Relaxed structures: Mg3Ag2Al7

In Mg3Ag2Al7, one Al atom in 28 (7-fold site) was replaced by Si, Ge or Sn. All runs used one cell of 48 atoms, in which the atoms and the lattice relaxed.

Mg3Ag2Al7 (R-3m), relaxed in PBEsol:
{"group": "R-3m", "cell": {"a": 5.431, "c": 25.794}, "sites": [["Ag", "6c", 0, 0, 0.3347], ["Al", "3b", 0, 0, 0.5], ["Al", "18h", 0.0057, 0.5028, 0.9153], ["Mg", "3a", 0, 0, 0], ["Mg", "6c", 0, 0, 0.1424]]}

Mg3Ag2Al7 (R-3m), relaxed in HSE06:
{"group": "R-3m", "cell": {"a": 5.458, "c": 25.969}, "sites": [["Ag", "6c", 0, 0, 0.3348], ["Al", "3b", 0, 0, 0.5], ["Al", "18h", 0.0059, 0.503, 0.9148], ["Mg", "3a", 0, 0, 0], ["Mg", "6c", 0, 0, 0.1424]]}

Mg3Ag2Al7 (R-3m), relaxed in HSEsol:
{"group": "R-3m", "cell": {"a": 5.427, "c": 25.761}, "sites": [["Ag", "6c", 0, 0, 0.3347], ["Al", "3b", 0, 0, 0.5], ["Al", "18h", 0.0057, 0.5029, 0.9152], ["Mg", "3a", 0, 0, 0], ["Mg", "6c", 0, 0, 0.1425]]}

Si substituting for Al (7-fold site) in Mg3Ag2Al7 (R-3m), 1 in 28, relaxed in r2SCAN (doubtful: the cells may differ in a second way, such as a distortion that only some of them made, so their differences needn't come from the stated change):
48
Lattice="5.4013 -3.1184 8.6674 -0.0167 -6.2492 -8.6613 5.4036 3.1391 -8.6613" pbc="T T T"
Mg 5.398 -3.089 -16.868
Mg 5.385 -3.111 -13.573
Al 4.065 -3.875 -10.882
Al 6.73 -3.875 -10.887
Al 5.38 -1.561 -10.894
Ag 2.686 -4.68 -8.714
Ag 8.114 -4.702 -8.719
Ag 5.373 -3.093 -8.653
Ag 5.342 0.045 -8.742
Mg 5.39 -6.241 -8.272
Mg 2.68 -1.575 -8.207
Al 2.695 -6.226 -6.456
Al 8.08 -6.21 -6.454
Al 1.364 -3.917 -6.464
Al 4.029 -3.915 -6.456
Al 6.76 -3.904 -6.492
Al 5.38 -1.515 -6.482
Al 4.063 0.783 -6.455
Al 6.713 0.793 -6.482
Al 9.419 -3.906 -6.448
Mg 8.073 -1.531 -4.979
Mg 5.397 -6.245 -4.938
Mg 2.693 -1.553 -4.912
Al 5.418 -3.099 -4.348
Al 8.103 1.551 -4.348
Mg 2.689 -4.682 -3.743
Mg 8.104 -4.674 -3.728
Mg 5.414 0.004 -3.721
Si 9.415 -2.306 -2.322
Al 4.063 -7.025 -2.23
Al 6.718 -7.008 -2.213
Al 5.405 -4.7 -2.23
Al 1.348 -2.324 -2.233
Al 4.027 -2.336 -2.225
Al 6.817 -2.338 -2.233
Al 2.695 -0.028 -2.22
Al 8.143 -0.041 -2.233
Mg 2.67 -4.671 -0.444
Ag 5.436 -3.121 -0.058
Ag 5.378 -6.234 0.026
Ag 2.672 -1.552 0.008
Ag 8.101 -1.547 0.018
Al 5.398 -4.649 2.214
Al 4.067 -2.347 2.17
Al 6.725 -2.338 2.208
Al 5.395 -6.244 4.323
Al 8.1 -1.547 4.33
Mg 5.407 -3.126 4.933

Si substituting for Al (7-fold site) in Mg3Ag2Al7 (R-3m), 1 in 28, relaxed in PBEsol:
48
Lattice="5.4233 -3.1312 8.5958 -0.0217 -6.2626 -8.5824 5.4127 3.1501 -8.5824" pbc="T T T"
Mg 5.396 -3.114 -13.476
Al 5.405 0.017 -12.862
Al 4.069 -3.881 -10.763
Al 6.739 -3.887 -10.752
Al 5.391 -1.568 -10.763
Ag 2.695 -4.693 -8.61
Ag 8.136 -4.711 -8.616
Ag 5.376 -3.11 -8.551
Ag 5.346 0.051 -8.643
Mg -0.003 -6.235 -8.512
Mg 2.681 -1.586 -8.512
Al 2.694 -6.235 -6.385
Al 8.1 -6.223 -6.387
Al 1.359 -3.922 -6.402
Al 4.029 -3.922 -6.385
Al 6.771 -3.917 -6.421
Al 9.437 -3.915 -6.369
Al 5.394 -1.519 -6.417
Al 4.075 0.785 -6.383
Al 6.729 0.794 -6.417
Mg 5.403 -6.257 -4.913
Mg 2.699 -1.559 -4.894
Mg 8.095 -1.536 -4.935
Al 8.097 -7.812 -4.269
Al 5.426 -3.105 -4.286
Al 8.119 1.559 -4.286
Mg 2.694 -4.693 -3.652
Mg 8.13 -4.683 -3.649
Mg 5.428 0.004 -3.65
Al 4.076 -7.043 -2.18
Al 6.736 -7.026 -2.152
Al 5.42 -4.714 -2.18
Al 1.358 -2.329 -2.18
Al 4.04 -2.336 -2.17
Al 6.842 -2.348 -2.183
Si 9.445 -2.315 -2.244
Al 2.7 -0.027 -2.181
Al 8.172 -0.045 -2.183
Mg 2.668 -4.678 -0.067
Ag 5.452 -3.134 -0.033
Ag 2.686 -1.544 0.032
Mg 5.432 0.001 0.018
Ag 5.381 -6.244 0.056
Ag 8.138 -1.561 0.052
Al 5.413 -4.659 2.214
Al 4.083 -2.349 2.161
Al 6.744 -2.347 2.196
Mg 5.425 -3.143 4.933

Si substituting for Al (7-fold site) in Mg3Ag2Al7 (R-3m), 1 in 28, relaxed in HSE06:
48
Lattice="5.4542 -3.149 8.6409 -0.0211 -6.3 -8.6285 5.4455 3.1683 -8.6285" pbc="T T T"
Mg 5.444 -3.103 -17.082
Mg 5.427 -3.134 -13.543
Al 5.435 0.018 -12.937
Al 4.097 -3.902 -10.835
Al 6.781 -3.904 -10.832
Al 5.427 -1.578 -10.842
Ag 2.709 -4.72 -8.665
Ag 8.182 -4.736 -8.67
Ag 5.383 0.048 -8.7
Mg 5.441 -6.298 -8.583
Ag 5.412 -3.124 -8.599
Mg 2.697 -1.597 -8.453
Al 2.716 -6.273 -6.412
Al 8.146 -6.258 -6.41
Al 1.372 -3.948 -6.425
Al 4.057 -3.95 -6.412
Al 6.813 -3.942 -6.447
Al 9.494 -3.942 -6.395
Al 5.419 -1.524 -6.441
Al 4.098 0.79 -6.412
Al 6.763 0.803 -6.441
Mg 8.138 -1.543 -4.965
Mg 5.44 -6.297 -4.937
Mg 2.716 -1.567 -4.914
Al 8.149 -7.861 -4.296
Al 5.462 -3.124 -4.314
Al 8.169 1.566 -4.314
Mg 2.713 -4.723 -3.683
Mg 8.181 -4.709 -3.67
Mg 5.459 0.004 -3.674
Si 9.494 -2.325 -2.281
Al 4.103 -7.088 -2.209
Al 6.776 -7.068 -2.185
Al 5.457 -4.743 -2.209
Al 4.059 -2.354 -2.204
Al 6.882 -2.359 -2.212
Al 1.368 -2.344 -2.213
Al 2.715 -0.031 -2.207
Al 8.217 -0.046 -2.212
Mg 2.68 -4.703 -0.139
Ag 5.48 -3.152 -0.041
Ag 2.699 -1.559 0.03
Ag 8.176 -1.564 0.049
Ag 5.417 -6.284 0.053
Al 5.448 -4.685 2.233
Al 4.108 -2.363 2.182
Al 6.781 -2.36 2.218
Mg 5.456 -3.165 4.958

Si substituting for Al (7-fold site) in Mg3Ag2Al7 (R-3m), 1 in 28, relaxed in HSEsol:
48
Lattice="5.426 -3.1327 8.5739 -0.0229 -6.2626 -8.5587 5.4122 3.1511 -8.5587" pbc="T T T"
Mg 5.394 -3.114 -13.432
Al 5.402 0.019 -12.824
Al 4.069 -3.879 -10.736
Al 6.74 -3.883 -10.727
Al 5.391 -1.568 -10.738
Ag 2.693 -4.693 -8.586
Ag 8.136 -4.709 -8.59
Ag 5.35 0.049 -8.62
Mg -0.002 -6.233 -8.482
Ag 5.377 -3.108 -8.525
Mg 2.68 -1.588 -8.482
Al 2.696 -6.235 -6.364
Al 8.101 -6.224 -6.363
Al 1.36 -3.923 -6.378
Al 4.031 -3.924 -6.364
Al 6.771 -3.919 -6.398
Al 5.39 -1.517 -6.393
Al 4.074 0.786 -6.363
Al 6.726 0.798 -6.393
Al 9.438 -3.917 -6.344
Mg 5.405 -6.259 -4.89
Mg 2.699 -1.558 -4.874
Mg 8.092 -1.534 -4.914
Al 8.1 -7.815 -4.256
Al 5.426 -3.108 -4.273
Al 8.122 1.561 -4.273
Mg 2.696 -4.694 -3.646
Mg 8.133 -4.684 -3.64
Mg 5.427 0.005 -3.648
Al 4.08 -7.048 -2.175
Al 6.739 -7.028 -2.15
Al 5.426 -4.717 -2.175
Al 1.359 -2.329 -2.18
Al 4.038 -2.34 -2.169
Al 6.84 -2.345 -2.181
Si 9.443 -2.314 -2.236
Al 2.7 -0.029 -2.178
Al 8.168 -0.044 -2.181
Mg 2.665 -4.677 -0.071
Ag 5.451 -3.135 -0.032
Ag 2.685 -1.547 0.033
Mg 5.433 0.001 -0.005
Ag 5.386 -6.247 0.06
Ag 8.135 -1.559 0.052
Al 5.417 -4.66 2.215
Al 4.085 -2.349 2.161
Al 6.746 -2.348 2.196
Mg 5.428 -3.145 4.918

Ge substituting for Al (7-fold site) in Mg3Ag2Al7 (R-3m), 1 in 28, relaxed in r2SCAN (doubtful: the cells may differ in a second way, such as a distortion that only some of them made, so their differences needn't come from the stated change):
48
Lattice="5.4157 -3.1268 8.6635 -0.0009 -6.2582 -8.6647 5.4193 3.1299 -8.6647" pbc="T T T"
Mg 5.422 -3.111 -16.853
Mg 5.414 -3.128 -13.571
Al 4.094 -3.889 -10.878
Al 6.763 -3.893 -10.882
Al 5.431 -1.587 -10.894
Ag 2.706 -4.692 -8.715
Ag 8.162 -4.701 -8.708
Ag 5.403 0.01 -8.722
Mg 5.411 -6.253 -8.626
Ag 5.405 -3.093 -8.644
Mg 2.696 -1.576 -8.188
Al 2.729 -6.244 -6.463
Al 1.39 -3.932 -6.474
Al 4.061 -3.936 -6.463
Al 6.795 -3.912 -6.489
Al 5.385 -1.524 -6.465
Al 4.069 0.78 -6.463
Al 6.722 0.792 -6.465
Al 8.114 -6.223 -6.45
Al 9.462 -3.923 -6.447
Mg 5.43 -6.264 -4.964
Mg 8.087 -1.54 -4.996
Mg 2.707 -1.56 -4.907
Al 0.05 -3.158 -4.356
Al 5.438 -3.119 -4.344
Al 8.13 1.544 -4.344
Al 2.713 1.563 -4.333
Mg 2.73 -4.706 -3.751
Mg 8.126 -4.704 -3.74
Mg 5.415 0.003 -3.712
Ge 9.419 -2.309 -2.352
Al 4.096 -7.045 -2.23
Al 6.755 -7.029 -2.222
Al 5.44 -4.719 -2.23
Al 1.381 -2.346 -2.229
Al 4.044 -2.347 -2.217
Al 6.787 -2.32 -2.214
Al 2.706 -0.036 -2.213
Al 8.113 -0.023 -2.214
Mg 2.709 -4.693 -0.452
Ag 5.416 -6.256 0.023
Ag 5.443 -3.154 -0.043
Ag 2.672 -1.57 0.02
Ag 8.089 -1.541 0.042
Al 5.419 -4.669 2.218
Al 4.076 -2.364 2.175
Al 6.737 -2.351 2.215
Mg 5.428 -3.122 4.925

Ge substituting for Al (7-fold site) in Mg3Ag2Al7 (R-3m), 1 in 28, relaxed in PBEsol:
48
Lattice="5.4352 -3.138 8.5992 -0.0044 -6.2703 -8.5945 5.4281 3.139 -8.5945" pbc="T T T"
Mg 5.435 -3.109 -17.07
Mg 5.426 -3.131 -13.498
Al 2.711 -4.702 -12.886
Al 4.101 -3.894 -10.781
Al 6.776 -3.899 -10.772
Al 5.443 -1.592 -10.781
Ag 2.73 -4.713 -8.631
Ag 8.172 -4.711 -8.625
Ag 5.409 -3.118 -8.562
Ag 5.405 0.016 -8.642
Mg 2.698 -1.586 -8.476
Al 2.728 -6.251 -6.402
Al 8.131 -6.233 -6.393
Al 1.388 -3.938 -6.437
Al 4.062 -3.942 -6.402
Al 6.806 -3.921 -6.43
Al 9.479 -3.93 -6.386
Al 5.396 -1.527 -6.42
Al 4.077 0.782 -6.417
Al 6.737 0.795 -6.42
Mg 8.107 -1.544 -4.967
Mg 5.437 -6.275 -4.925
Mg 2.713 -1.567 -4.903
Al 0.057 -3.169 -4.309
Al 5.447 -3.123 -4.295
Al 8.144 1.549 -4.295
Mg 2.735 -4.716 -3.666
Mg 8.153 -4.712 -3.67
Mg 5.428 0.003 -3.665
Ge 9.45 -2.32 -2.29
Al 4.111 -7.064 -2.187
Al 6.775 -7.048 -2.168
Al 5.457 -4.733 -2.187
Al 1.388 -2.352 -2.187
Al 4.053 -2.353 -2.178
Al 6.812 -2.331 -2.178
Al 2.711 -0.039 -2.187
Al 8.141 -0.029 -2.178
Mg 2.698 -4.694 -0.088
Ag 5.416 -6.263 0.043
Ag 5.454 -3.155 -0.031
Ag 2.694 -1.56 0.032
Mg 5.434 -0.001 0.001
Ag 8.105 -1.543 0.061
Al 5.431 -4.678 2.208
Al 4.087 -2.368 2.164
Al 6.752 -2.359 2.202
Mg 5.445 -3.139 4.925

Ge substituting for Al (7-fold site) in Mg3Ag2Al7 (R-3m), 1 in 28, relaxed in HSE06:
48
Lattice="5.4658 -3.1557 8.646 -0.0019 -6.3067 -8.6431 5.4608 3.155 -8.6431" pbc="T T T"
Mg 5.471 -3.126 -17.085
Mg 5.458 -3.151 -13.566
Al 2.73 -4.73 -12.959
Al 4.129 -3.914 -10.855
Al 6.818 -3.919 -10.854
Al 5.481 -1.605 -10.861
Ag 2.744 -4.738 -8.686
Ag 8.219 -4.737 -8.68
Ag 5.44 0.013 -8.699
Ag 5.448 -3.134 -8.61
Mg 2.713 -1.599 -8.442
Al 1.405 -3.965 -6.453
Al 6.853 -3.944 -6.455
Al 2.754 -6.29 -6.43
Al 8.181 -6.268 -6.418
Al 4.093 -3.971 -6.43
Al 9.539 -3.957 -6.412
Al 5.421 -1.533 -6.444
Al 4.1 0.787 -6.44
Al 6.77 0.803 -6.444
Mg 5.476 -6.316 -4.953
Mg 8.15 -1.551 -4.995
Mg 2.728 -1.575 -4.923
Al 0.054 -3.185 -4.334
Al 5.482 -3.144 -4.324
Al 8.195 1.555 -4.324
Mg 2.758 -4.746 -3.697
Mg 8.204 -4.739 -3.691
Mg 5.456 0.004 -3.693
Ge 9.497 -2.329 -2.318
Al 4.139 -7.108 -2.214
Al 6.816 -7.089 -2.201
Al 5.494 -4.762 -2.214
Al 1.4 -2.368 -2.218
Al 4.073 -2.369 -2.211
Al 6.846 -2.339 -2.208
Al 2.725 -0.043 -2.212
Al 8.18 -0.028 -2.208
Mg 2.715 -4.722 -0.159
Ag 5.457 -6.305 0.043
Ag 5.482 -3.173 -0.037
Ag 2.708 -1.575 0.033
Mg 5.463 0 -0.037
Ag 8.148 -1.55 0.059
Al 5.467 -4.706 2.231
Al 4.112 -2.387 2.188
Al 6.79 -2.375 2.225
Mg 5.476 -3.16 4.952

Ge substituting for Al (7-fold site) in Mg3Ag2Al7 (R-3m), 1 in 28, relaxed in HSEsol:
48
Lattice="5.4361 -3.1386 8.5781 -0.005 -6.2696 -8.5723 5.4271 3.1392 -8.5723" pbc="T T T"
Mg 5.433 -3.107 -16.99
Mg 5.423 -3.13 -13.457
Al 2.708 -4.7 -12.854
Al 4.1 -3.891 -10.757
Al 6.775 -3.897 -10.75
Al 5.443 -1.593 -10.76
Ag 2.727 -4.711 -8.609
Ag 8.17 -4.71 -8.604
Ag 5.403 0.017 -8.624
Ag 5.408 -3.115 -8.541
Mg 2.696 -1.586 -8.418
Al 2.732 -6.252 -6.383
Al 8.131 -6.233 -6.374
Al 1.391 -3.939 -6.413
Al 4.065 -3.944 -6.383
Al 6.808 -3.92 -6.411
Al 9.48 -3.932 -6.365
Al 5.391 -1.525 -6.4
Al 4.075 0.784 -6.396
Al 6.732 0.798 -6.4
Mg 5.44 -6.277 -4.908
Mg 2.711 -1.566 -4.885
Mg 8.103 -1.542 -4.947
Al 0.054 -3.167 -4.296
Al 5.448 -3.125 -4.286
Al 8.146 1.549 -4.286
Mg 2.738 -4.717 -3.663
Mg 8.155 -4.711 -3.66
Mg 5.426 0.004 -3.663
Ge 9.448 -2.318 -2.281
Al 4.113 -7.066 -2.184
Al 6.776 -7.048 -2.167
Al 5.46 -4.733 -2.184
Al 1.39 -2.352 -2.188
Al 4.052 -2.353 -2.178
Al 6.811 -2.329 -2.178
Al 2.709 -0.04 -2.184
Al 8.138 -0.029 -2.178
Mg 2.695 -4.693 -0.108
Ag 5.421 -6.266 0.044
Ag 5.453 -3.155 -0.032
Ag 2.691 -1.561 0.032
Mg 5.433 0 -0.024
Ag 8.106 -1.543 0.058
Al 5.435 -4.679 2.208
Al 4.087 -2.371 2.161
Al 6.752 -2.36 2.199
Mg 5.446 -3.142 4.912

Sn substituting for Al (7-fold site) in Mg3Ag2Al7 (R-3m), 1 in 28, relaxed in r2SCAN (doubtful: the cells may differ in a second way, such as a distortion that only some of them made, so their differences needn't come from the stated change):
48
Lattice="5.4608 -3.1528 8.6608 0.0387 -6.2898 -8.6796 5.4664 3.1114 -8.6796" pbc="T T T"
Mg 5.504 -3.147 -16.859
Mg 5.498 -3.174 -13.607
Al 4.166 -3.932 -10.898
Al 6.857 -3.931 -10.914
Al 5.564 -1.663 -10.917
Ag 2.784 -4.741 -8.733
Ag 8.238 -4.718 -8.708
Ag 5.6 -0.1 -8.698
Ag 5.509 -3.157 -8.644
Mg 2.725 -1.604 -8.179
Al 2.798 -6.289 -6.484
Al 1.449 -3.97 -6.507
Al 4.132 -3.979 -6.484
Al 9.58 -3.973 -6.46
Al 6.896 -3.946 -6.475
Al 5.421 -1.557 -6.458
Al 4.095 0.769 -6.518
Al 6.773 0.784 -6.458
Al 8.233 -6.27 -6.448
Mg 5.516 -6.318 -4.959
Mg 8.15 -1.572 -5.024
Mg 2.745 -1.585 -4.927
Al 0.146 -3.218 -4.376
Al 5.492 -3.18 -4.353
Al 2.75 1.546 -4.338
Mg 2.817 -4.76 -3.773
Mg 8.203 -4.79 -3.768
Mg 5.435 -0.004 -3.772
Sn 9.504 -2.353 -2.257
Al 4.175 -7.097 -2.226
Al 6.854 -7.091 -2.231
Al 5.52 -4.768 -2.226
Al 1.47 -2.398 -2.237
Al 4.08 -2.383 -2.234
Al 6.742 -2.296 -2.211
Al 2.735 -0.053 -2.218
Al 8.074 0.01 -2.211
Mg 2.799 -4.749 -0.471
Mg 5.4 0.016 -0.445
Ag 5.499 -6.308 0.016
Ag 5.452 -3.186 -0.028
Ag 2.736 -1.603 0.035
Ag 8.009 -1.49 0.07
Al 5.478 -4.721 2.22
Al 4.113 -2.41 2.205
Al 6.794 -2.406 2.232
Al 2.747 -1.578 4.326
Mg 5.497 -3.12 4.911

Sn substituting for Al (7-fold site) in Mg3Ag2Al7 (R-3m), 1 in 28, relaxed in PBEsol:
48
Lattice="5.4875 -3.1682 8.5845 0.0362 -6.3036 -8.5953 5.4772 3.1205 -8.5953" pbc="T T T"
Mg 5.52 -3.156 -16.996
Mg 5.508 -3.18 -13.524
Al 4.184 -3.944 -10.786
Al 6.881 -3.931 -10.796
Al 5.573 -1.667 -10.811
Ag 2.803 -4.76 -8.651
Mg 5.452 -6.289 -8.638
Ag 8.261 -4.723 -8.625
Ag 5.525 -3.162 -8.563
Ag 5.651 -0.121 -8.619
Mg 2.736 -1.611 -8.401
Al 1.453 -3.98 -6.468
Al 4.096 0.776 -6.512
Al 2.805 -6.303 -6.427
Al 8.249 -6.28 -6.385
Al 4.14 -3.99 -6.427
Al 6.913 -3.952 -6.418
Al 9.604 -3.983 -6.401
Al 5.426 -1.557 -6.398
Al 6.782 0.792 -6.398
Mg 8.174 -1.578 -4.98
Mg 5.53 -6.334 -4.932
Mg 2.751 -1.589 -4.929
Al 0.146 -3.226 -4.34
Al 5.507 -3.191 -4.308
Al 2.777 1.538 -4.307
Mg 2.828 -4.774 -3.7
Mg 8.239 -4.803 -3.695
Mg 5.448 -0.004 -3.704
Al 4.206 -7.127 -2.192
Al 6.891 -7.12 -2.197
Al 5.555 -4.791 -2.192
Al 1.474 -2.401 -2.216
Al 4.089 -2.402 -2.2
Sn 9.538 -2.365 -2.199
Al 6.763 -2.302 -2.178
Al 2.751 -0.06 -2.19
Al 8.096 0.006 -2.178
Mg 2.811 -4.764 -0.106
Ag 5.517 -6.326 0.023
Ag 5.464 -3.201 -0.029
Ag 2.744 -1.613 0.032
Ag 8.001 -1.478 0.071
Al 5.495 -4.734 2.195
Al 4.122 -2.42 2.178
Al 6.806 -2.412 2.21
Al 2.76 -1.582 4.288
Mg 5.523 -3.142 4.9

Sn substituting for Al (7-fold site) in Mg3Ag2Al7 (R-3m), 1 in 28, relaxed in HSE06:
48
Lattice="5.5072 -3.1796 8.6373 0.0436 -6.3376 -8.6568 5.5103 3.131 -8.6568" pbc="T T T"
Mg 5.558 -3.176 -17.028
Mg 5.545 -3.199 -13.602
Al 4.215 -3.967 -10.877
Al 6.925 -3.944 -10.891
Al 5.603 -1.674 -10.897
Ag 2.828 -4.789 -8.717
Ag 8.315 -4.75 -8.696
Ag 5.618 -0.087 -8.687
Ag 5.558 -3.172 -8.625
Mg 2.752 -1.622 -8.371
Al 2.837 -6.343 -6.465
Al 1.479 -4.01 -6.498
Al 4.178 -4.02 -6.465
Al 6.961 -3.973 -6.459
Al 4.123 0.776 -6.498
Al 8.3 -6.315 -6.432
Al 9.663 -4.009 -6.442
Al 5.453 -1.564 -6.439
Al 6.814 0.794 -6.439
Mg 5.569 -6.372 -4.974
Mg 8.209 -1.583 -5.033
Mg 2.766 -1.6 -4.945
Al 0.165 -3.252 -4.374
Al 5.542 -3.207 -4.345
Al 2.776 1.553 -4.33
Mg 2.852 -4.803 -3.736
Mg 8.28 -4.831 -3.737
Mg 5.473 -0.004 -3.735
Sn 9.567 -2.367 -2.276
Al 4.23 -7.161 -2.23
Al 6.925 -7.154 -2.229
Al 5.584 -4.817 -2.23
Al 1.474 -2.412 -2.24
Al 4.101 -2.422 -2.234
Al 6.783 -2.301 -2.207
Al 2.766 -0.064 -2.22
Al 8.117 0.01 -2.207
Mg 2.813 -4.78 -0.202
Mg 5.457 0.006 -0.13
Ag 5.554 -6.363 0.018
Ag 5.494 -3.223 -0.039
Ag 2.749 -1.624 0.032
Ag 8.092 -1.516 0.067
Al 5.526 -4.76 2.215
Al 4.145 -2.439 2.198
Al 6.842 -2.427 2.225
Al 2.771 -1.592 4.312
Mg 5.547 -3.152 4.92

Sn substituting for Al (7-fold site) in Mg3Ag2Al7 (R-3m), 1 in 28, relaxed in HSEsol:
48
Lattice="5.4789 -3.1633 8.5678 0.0395 -6.3009 -8.5833 5.4765 3.1162 -8.5833" pbc="T T T"
Mg 5.523 -3.155 -16.956
Mg 5.509 -3.179 -13.493
Al 4.186 -3.943 -10.774
Al 6.882 -3.921 -10.785
Al 5.564 -1.662 -10.797
Mg 5.466 -6.295 -8.646
Ag 2.81 -4.761 -8.638
Ag 8.261 -4.722 -8.617
Ag 5.523 -3.152 -8.553
Ag 5.599 -0.094 -8.612
Mg 2.735 -1.613 -8.373
Al 1.463 -3.984 -6.453
Al 4.097 0.773 -6.468
Al 2.815 -6.305 -6.418
Al 8.247 -6.278 -6.383
Al 4.149 -3.994 -6.418
Al 9.603 -3.984 -6.393
Al 6.916 -3.949 -6.41
Al 5.423 -1.555 -6.391
Al 6.776 0.79 -6.391
Mg 8.163 -1.574 -4.975
Mg 5.533 -6.333 -4.924
Mg 2.75 -1.589 -4.91
Al 0.155 -3.229 -4.336
Al 5.506 -3.188 -4.305
Al 2.766 1.542 -4.296
Mg 2.829 -4.773 -3.701
Mg 8.234 -4.801 -3.701
Mg 5.444 -0.004 -3.701
Al 4.205 -7.123 -2.197
Al 6.886 -7.115 -2.197
Al 5.553 -4.789 -2.197
Al 1.463 -2.395 -2.214
Al 4.078 -2.407 -2.202
Sn 9.518 -2.356 -2.23
Al 6.751 -2.293 -2.178
Al 2.75 -0.062 -2.19
Al 8.08 0.009 -2.178
Mg 2.796 -4.753 -0.127
Ag 5.517 -6.324 0.02
Ag 5.462 -3.201 -0.034
Ag 2.733 -1.615 0.03
Ag 8.035 -1.5 0.065
Al 5.494 -4.732 2.19
Al 4.12 -2.422 2.173
Al 6.803 -2.411 2.2
Al 2.756 -1.582 4.278
Mg 5.517 -3.138 4.882
